Ba2FeAg (R3m)

Ba2FeAg was modelled from Ba2NiZn (R3m) by replacing Zn by Li, then replacing Ni by Fe, then replacing Li by Ag.

Method
PBEsol: plane-wave DFT (VASP), gave the structure
MACE-MPA-0: machine-learned potential, relaxed for itself
r2SCAN: meta-GGA DFT (our DFT code), relaxed for itself

Computing times, on virtual CPUs of a shared AMD EPYC server
Method | k-points | One run
PBEsol (VASP) | 9×9×9 | not given
r2SCAN (our DFT code) | 9×9×9 | 3.4 min on 6 CPUs
HSE06 (our DFT code) | 5×5×5 | 2.7 min on 8 CPUs
MACE-MPA-0 | n/a | under 1 s on 1 CPU
One run is the wall time to compute the 8-atom cell from scratch, at fixed geometry with those k-points, plus any analysis of its bands, orbitals and charges, which differs between methods.

The density of states is a broadened average over interpolated bands, and can be 20% or more from the value at the Fermi level itself. Bulk Ba2FeAg was computed with one antiparallel order, which can lower its symmetry. At its relaxed geometry under PBEsol, the parallel order ends within 15 meV per magnetic atom, so the true order is left open.

Structure
The crystal is trigonal (R3m). Its 8-atom cell in POSCAR format:
Ba2FeAg
1.0
-4.4848 0 0
2.2424 -3.8839 0
0 2.5893 16.6773
Fe Ag Ba
2 2 4
Direct
0.7912 0.5824 0.3736
0.2912 0.5824 0.8736
0.1243 0.2486 0.373
0.6243 0.2486 0.873
0.0008 0.0017 0.0025
0.4146 0.8292 0.2438
0.5008 0.0017 0.5025
0.9146 0.8292 0.7438

Stability
At 0 K, MACE-MPA-0 finds no imaginary vibration in a supercell of 32 atoms. In PBEsol it is unstable against its elements.

Properties
Property | PBEsol | MACE-MPA-0 | r2SCAN
Formation energy (eV/atom) | 0.254 | 0.230 | 0.193
Volume per atom (Å³) | 36.31 | 40.14 | 39.62
Bulk modulus (GPa) | n/a | 13 | n/a
Density of states within 0.4 eV of E_F (states/eV per atom) | 1.36 | n/a | 0.89

It has no band gap in PBEsol. PBEsol+DMFT in the program w2dynamics has no result, as it moved more charge than its fixed density allows.